Relaxed structures: Mg2CdZnO4

One point defect at a time was put into Mg2CdZnO4: O vacancy (next to 1 Cd, 1 Mg and 2 Zn); Mg-on-Zn antisite. The perfect cell has 32 atoms. Its lattice was held, and the atoms relaxed.

A neutral O vacancy (next to 1 Cd, 1 Mg and 2 Zn) in Mg2CdZnO4 (Pm), 32-atom cell, relaxed in PBE (VASP):
31
Lattice="-5.3811 0 5.8766 5.4172 0 5.91 5.3991 6.7196 0.0167" pbc="T T T"
O 0.685 1.676 1.107
Zn 0.029 0.013 2.039
O 3.384 3.348 1.96
O 0.768 3.355 3.623
Mg 2.749 3.369 3.888
O 6.099 3.462 3.898
O 6.099 6.618 3.898
Mg 2.749 6.71 3.888
Mg 8.078 6.704 3.93
Cd 5.4 1.648 4.912
O -2.252 1.689 4.909
Cd 0.001 1.712 4.896
O 3.147 1.67 4.926
Cd 0.107 5.04 4.851
O 3.13 5.04 4.938
Cd 5.496 5.04 5.412
Mg -2.683 1.688 6.891
Mg 2.717 1.672 6.908
Mg 2.689 5.04 6.903
Mg 8.493 5.04 6.909
O 0.703 1.683 7.001
O 0.652 5.04 6.992
Zn 5.352 3.425 7.744
Zn 5.352 6.655 7.744
O -2.083 0.001 7.852
O 3.402 0.012 7.854
Zn 0.047 3.347 7.933
O 3.317 3.358 7.868
O 0.786 0.005 9.517
Mg 2.697 3.375 9.807
O 3.254 5.04 10.82

A neutral Mg-on-Zn antisite in Mg2CdZnO4 (Pm), 32-atom cell, relaxed in PBE (VASP):
32
Lattice="-5.3811 0 5.8766 5.4172 0 5.91 5.3991 6.7196 0.0167" pbc="T T T"
O 0.715 1.662 1.127
Mg 0.01 0 1.965
O 3.366 3.363 1.965
O 0.755 0 3.762
O 0.76 3.356 3.766
O 6.159 3.364 3.783
Mg -2.68 0 3.873
Mg 2.719 0 3.905
Mg 2.726 3.357 3.896
O -2.232 1.68 4.914
Cd 0.008 1.674 4.945
O 3.168 1.68 4.939
Cd 0.01 5.033 4.944
O 3.167 5.039 4.93
Cd 5.409 1.686 4.961
Cd 5.407 5.046 4.962
O 8.568 5.04 4.955
Mg -2.66 1.688 6.894
Mg 2.74 1.671 6.923
Mg 2.739 5.032 6.911
Mg 8.139 5.048 6.939
O 0.734 1.678 7.02
O 6.133 5.042 7.036
O 0.733 5.058 7.02
O -2.032 0 7.842
Zn 0.01 3.368 7.845
Zn -0.008 0 7.855
O 3.417 0 7.862
O 3.384 3.357 7.858
Zn 5.409 3.352 7.861
O 0.771 0 9.661
Mg 2.744 3.362 9.79
